Relaxed structures: Mo3InSe3

In Mo3InSe3, one In atom in 4 was replaced by Ga or Bi. All runs used one cell of 28 atoms, in which the atoms and the lattice relaxed.

Mo3InSe3 (P63/m), relaxed in LDA (GPAW):
{"group": "P6_3/m", "cell": {"a": 8.602, "c": 4.451}, "sites": [["In", "2c", "1/3", "2/3", 0.25], ["Mo", "6h", 0.0371, 0.1921, 0.25], ["Se", "6h", 0.0754, 0.3779, 0.75]]}

Ga substituting for In in Mo3InSe3 (P63/m), 1 in 4, relaxed in LDA (GPAW):
{"group": "P-6", "cell": {"a": 8.524, "c": 8.909}, "sites": [["Ga", "1c", "1/3", "2/3", 0], ["In", "1d", "1/3", "2/3", 0.5], ["In", "2i", "2/3", "1/3", 0.2486], ["Mo", "3j", 0.0385, 0.1944, 0], ["Mo", "3k", 0.0398, 0.1949, 0.5], ["Mo", "6l", 0.1947, 0.155, 0.2499], ["Se", "3j", 0.381, 0.3053, 0], ["Se", "3k", 0.3819, 0.302, 0.5], ["Se", "6l", 0.081, 0.3829, 0.2483]]}

Bi substituting for In in Mo3InSe3 (P63/m), 1 in 4, relaxed in LDA (GPAW):
{"group": "P-6", "cell": {"a": 8.484, "c": 8.961}, "sites": [["Bi", "1c", "1/3", "2/3", 0], ["In", "1d", "1/3", "2/3", 0.5], ["In", "2i", "2/3", "1/3", 0.2515], ["Mo", "3j", 0.0452, 0.1995, 0], ["Mo", "3k", 0.0435, 0.1971, 0.5], ["Mo", "6l", 0.1964, 0.1538, 0.2497], ["Se", "3j", 0.3844, 0.3003, 0], ["Se", "3k", 0.3843, 0.2991, 0.5], ["Se", "6l", 0.0857, 0.3859, 0.2518]]}
